Crystal record: Y5GaAl4 (P4/mmm)

The starting structure is a calculated one from the Alexandria database (agm006113584).

How was it computed?
Our DFT code relaxed the cell in r2SCAN, with our DFT code's soft PAW datasets, plane waves to 500 eV, Gaussian smearing of 0.1 eV. A copy was also relaxed with PBEsol (our DFT code) and the machine-learned potential MACE-MPA-0.

Computing times, on virtual CPUs of a shared AMD EPYC server
Method | k-points | One run
r2SCAN (our DFT code) | 10×10×2 | 58 s on 1 CPU
r2SCAN (VASP) | 10×10×2 | not given
PBEsol (our DFT code) | 10×10×2 | 38 s on 1 CPU
r2SCAN+SOC (our DFT code) | 10×10×2 | 63 s on 2 CPUs
OFR2 (VASP) | 10×10×2 | not given
HSE06 (our DFT code) | 10×10×2 | 58 s on 6 CPUs
HSE12s (our DFT code) | 10×10×2 | 69 s on 6 CPUs
MACE-MPA-0 | n/a | under 1 s on 1 CPU
One run is the wall time to compute the 10-atom cell from scratch, at fixed geometry with those k-points, plus any analysis of its bands, orbitals and charges, which differs between methods.

The density of states is a broadened average over interpolated bands, and can be 20% or more from the value at the Fermi level itself.

Where are the atoms?
data_Y5GaAl4
_symmetry_space_group_name_H-M 'P4/mmm'
_symmetry_Int_Tables_number 123
_cell_length_a 3.593
_cell_length_b 3.593
_cell_length_c 18.007
_cell_angle_alpha 90
_cell_angle_beta 90
_cell_angle_gamma 90
loop_
_atom_site_label
_atom_site_fract_x
_atom_site_fract_y
_atom_site_fract_z
Al1 0.5 0.5 0.1003
Al2 0.5 0.5 0.3008
Ga1 0.5 0.5 0.5
Y1 0 0 0
Y2 0 0 0.2005
Y3 0 0 0.4022

What does the calculation predict?
Property | Method and value
Formation energy (eV/atom) | r2SCAN gives −0.500, PBEsol gives −0.477, MACE-MPA-0 gives −0.458
Volume per atom (Å³) | r2SCAN gives 23.24, PBEsol gives 22.49, MACE-MPA-0 gives 23.72
Bulk modulus (GPa) | PBEsol gives 69, MACE-MPA-0 gives 64
Density of states at E_F (states/eV per atom) | r2SCAN gives 0.34, PBEsol gives 0.36
Shear modulus (GPa) | PBEsol gives 37, MACE-MPA-0 gives 36
Debye temperature from elasticity (K) | PBEsol gives 331, MACE-MPA-0 gives 331
Highest phonon at Γ (cm⁻¹) | PBEsol gives 238, MACE-MPA-0 gives 230

It has no band gap in r2SCAN, and the states at the Fermi level are mainly Y d. It has none in HSE06 or HSE12s either.

What is known of its stability?
At 0 K, PBEsol finds no imaginary vibration at the zone centre.